Relaxed structures: PbCd2Se3

In PbCd2Se3, every Se atom was replaced by S or Te. Each began in the structure of PbCd2Se3, and the atoms and the lattice relaxed within its symmetry.

PbCd2Se3 (C2/c), relaxed in r2SCAN (VASP):
{"group": "C2/c", "cell": {"a": 7.154, "b": 12.474, "c": 7.132, "beta": 108.88}, "sites": [["Cd", "4e", 0, 0.0845, 0.25], ["Cd", "4e", 0, 0.2533, 0.75], ["Pb", "4e", 0, 0.4187, 0.25], ["Se", "4d", 0.25, 0.25, 0.5], ["Se", "8f", 0.2281, 0.0923, 0.0018]]}

PbCd2Se3 (C2/c), relaxed in PBEsol (GPAW):
{"group": "C2/c", "cell": {"a": 7.06, "b": 12.292, "c": 7.053, "beta": 109.01}, "sites": [["Cd", "4e", 0, 0.0846, 0.25], ["Cd", "4e", 0, 0.255, 0.75], ["Pb", "4e", 0, 0.4202, 0.25], ["Se", "4d", 0.25, 0.25, 0.5], ["Se", "8f", 0.2269, 0.0926, 0.9999]]}

PbCd2S3 (C2/c), relaxed in PBEsol (GPAW):
{"group": "C2/c", "cell": {"a": 6.793, "b": 11.857, "c": 6.77, "beta": 108.78}, "sites": [["Cd", "4e", 0, 0.0839, 0.25], ["Cd", "4e", 0, 0.253, 0.75], ["Pb", "4e", 0, 0.4184, 0.25], ["S", "4d", 0.25, 0.25, 0.5], ["S", "8f", 0.2259, 0.0934, 0.0023]]}

PbCd2Te3 (C2/c), unstable to distortion according to a learned potential, relaxed in PBEsol (GPAW):
{"group": "C2/c", "cell": {"a": 7.495, "b": 12.993, "c": 7.504, "beta": 109.34}, "sites": [["Cd", "4e", 0, 0.086, 0.25], ["Cd", "4e", 0, 0.2586, 0.75], ["Pb", "4e", 0, 0.4229, 0.25], ["Te", "4d", 0.25, 0.25, 0.5], ["Te", "8f", 0.2289, 0.0911, 0.996]]}

PbCd2S3 (C2/c), held on the lattice of PbCd2Se3, relaxed in r2SCAN (VASP):
{"group": "C2/c", "cell": {"a": 7.154, "b": 12.474, "c": 7.133, "beta": 108.88}, "sites": [["Cd", "4e", 0, 0.0857, 0.25], ["Cd", "4e", 0, 0.2461, 0.75], ["Pb", "4e", 0, 0.4137, 0.25], ["S", "4d", 0.25, 0.25, 0.5], ["S", "8f", 0.2266, 0.0941, 0.0074]]}

PbCd2S3 (C2/c), held on the lattice of PbCd2Se3, relaxed in PBEsol (GPAW):
{"group": "C2/c", "cell": {"a": 7.06, "b": 12.292, "c": 7.053, "beta": 109.01}, "sites": [["Cd", "4e", 0, 0.0862, 0.25], ["Cd", "4e", 0, 0.2478, 0.75], ["Pb", "4e", 0, 0.4154, 0.25], ["S", "4d", 0.25, 0.25, 0.5], ["S", "8f", 0.2264, 0.0943, 0.0068]]}
